Crystal record: ScTaCo (P4/nbm)

ScTaCo was built from Ta2Co (I4/mcm) by making a 2 + 2 superlattice of Ta and Nb (001) planes, then replacing Nb by Sc.

We optimised the atoms and lattice with plane-wave r2SCAN, keeping the symmetry. We then ran the hybrid HSE06 on the result. For comparison we relaxed it with PBEsol and the machine-learned potential MACE-MPA-0.

Computing times, on virtual CPUs of a shared Intel Xeon server
Method | k-points | One run
r2SCAN | 5×5×3 | 81 s on 2 CPUs
PBEsol | 5×5×3 | 1.9 min on 1 CPU
r2SCAN+rVV10 | 5×5×3 | 88 s on 2 CPUs
HSE06 | 5×5×3 | 2.3 min on 12 CPUs
MACE-MPA-0 | n/a | under 1 s on 1 CPU
One run is the wall time to compute the 24-atom cell from scratch, at fixed geometry with those k-points, plus any analysis of its bands, orbitals and charges, which differs between methods.

The properties listed below are for a state with no moment on Co. HSE06 tends to make a metal's bands too wide and its moments too large, so a GGA is often nearer to measurement. The density of states is a broadened average over interpolated bands, and can be 20% or more from the value at the Fermi level itself.

Tetragonal, P4/nbm (No. 125, origin choice 1), with a = 6.127 Å, c = 10.629 Å
Co 2a (0, 0, 0), 2b (0, 0, 1/2), 4g (0, 0, 0.2640)
Sc 8m (0.325, 0.175, 0.1359)
Ta 8m (0.162, 0.338, 0.3862)

At 0 K, PBEsol finds no imaginary vibration at the zone centre.

Property | r2SCAN | HSE06 | PBEsol | MACE-MPA-0
Formation energy (eV/atom) | −0.100 | n/a | −0.200 | −0.187
Volume per atom (Å³) | 16.62 | n/a | 16.23 | 16.69
Bulk modulus (GPa) | n/a | n/a | 143 | 128
Density of states within 0.4 eV of E_F (states/eV per atom) | 1.05 | 0.77 | 1.12 | n/a
Shear modulus (GPa) | n/a | n/a | 25 | 37
Debye temperature from elasticity (K) | n/a | n/a | 216 | 260
Highest phonon at Γ (cm⁻¹) | n/a | n/a | 274 | 224

It has no band gap in r2SCAN, and the states at the Fermi level are mainly Ta d and Sc d. It has none in HSE06 either.